Relaxed structures: Zr2Se

In Zr2Se, every Zr atom was replaced by Ti or Sn. Each began in the structure of Zr2Se, and the atoms and the lattice relaxed within its symmetry.

Zr2Se (P63/mmc), relaxed in optB88-vdW (VASP):
{"group": "P6_3/mmc", "cell": {"a": 3.502, "c": 12.405}, "sites": [["Se", "2b", 0, 0, 0.25], ["Zr", "4f", "1/3", "2/3", 0.0952]]}

Zr2Se (P63/mmc), relaxed in vdW-DF3-opt1 (Quantum ESPRESSO):
{"group": "P6_3/mmc", "cell": {"a": 3.465, "c": 12.288}, "sites": [["Se", "2b", 0, 0, 0.25], ["Zr", "4f", "1/3", "2/3", 0.0961]]}

Ti2Se (P63/mmc), relaxed in vdW-DF3-opt1 (Quantum ESPRESSO):
{"group": "P6_3/mmc", "cell": {"a": 3.243, "c": 11.222}, "sites": [["Se", "2b", 0, 0, 0.25], ["Ti", "4f", "1/3", "2/3", 0.0926]]}

Sn2Se (P63/mmc), unstable to distortion according to a learned potential, relaxed in PBEsol (our DFT code):
{"group": "P6_3/mmc", "cell": {"a": 3.682, "c": 13.068}, "sites": [["Se", "2b", 0, 0, 0.25], ["Sn", "4f", "1/3", "2/3", 0.0965]]}

Sn2Se (P63/mmc), unstable to distortion according to a learned potential, relaxed in optB88-vdW (VASP):
{"group": "P6_3/mmc", "cell": {"a": 3.779, "c": 13.229}, "sites": [["Se", "2b", 0, 0, 0.25], ["Sn", "4f", "1/3", "2/3", 0.0968]]}

Sn2Se (P63/mmc), unstable to distortion according to a learned potential, relaxed in vdW-DF3-opt1 (Quantum ESPRESSO):
{"group": "P6_3/mmc", "cell": {"a": 3.711, "c": 13.177}, "sites": [["Se", "2b", 0, 0, 0.25], ["Sn", "4f", "1/3", "2/3", 0.0972]]}

Sn2Se (P63/mmc), unstable to distortion according to a learned potential, relaxed in HSE06 (our DFT code):
{"group": "P6_3/mmc", "cell": {"a": 3.665, "c": 13.52}, "sites": [["Se", "2b", 0, 0, 0.25], ["Sn", "4f", "1/3", "2/3", 0.1001]]}

Sn2Se (P63/mmc), unstable to distortion according to a learned potential, relaxed in HISS (our DFT code) (doubtful: it relaxed to a cell whose proportions differ from the given one's by over 8%):
{"group": "P6_3/mmc", "cell": {"a": 3.653, "c": 13.531}, "sites": [["Se", "2b", 0, 0, 0.25], ["Sn", "4f", "1/3", "2/3", 0.1007]]}

Ti2Se (P63/mmc), held on the lattice of Zr2Se, relaxed in r2SCAN (our DFT code):
{"group": "P6_3/mmc", "cell": {"a": 3.51, "c": 12.333}, "sites": [["Se", "2b", 0, 0, 0.25], ["Ti", "4f", "1/3", "2/3", 0.0938]]}

Ti2Se (P63/mmc), held on the lattice of Zr2Se, relaxed in PBEsol (our DFT code):
{"group": "P6_3/mmc", "cell": {"a": 3.456, "c": 12.264}, "sites": [["Se", "2b", 0, 0, 0.25], ["Ti", "4f", "1/3", "2/3", 0.0944]]}

Ti2Se (P63/mmc), held on the lattice of Zr2Se, relaxed in vdW-DF3-opt1 (Quantum ESPRESSO):
{"group": "P6_3/mmc", "cell": {"a": 3.465, "c": 12.288}, "sites": [["Se", "2b", 0, 0, 0.25], ["Ti", "4f", "1/3", "2/3", 0.0935]]}

Ti2Se (P63/mmc), held on the lattice of Zr2Se, relaxed in HSE06 (our DFT code):
{"group": "P6_3/mmc", "cell": {"a": 3.49, "c": 12.289}, "sites": [["Se", "2b", 0, 0, 0.25], ["Ti", "4f", "1/3", "2/3", 0.0928]]}

Ti2Se (P63/mmc), held on the lattice of Zr2Se, relaxed in HISS (our DFT code):
{"group": "P6_3/mmc", "cell": {"a": 3.488, "c": 12.272}, "sites": [["Se", "2b", 0, 0, 0.25], ["Ti", "4f", "1/3", "2/3", 0.0924]]}
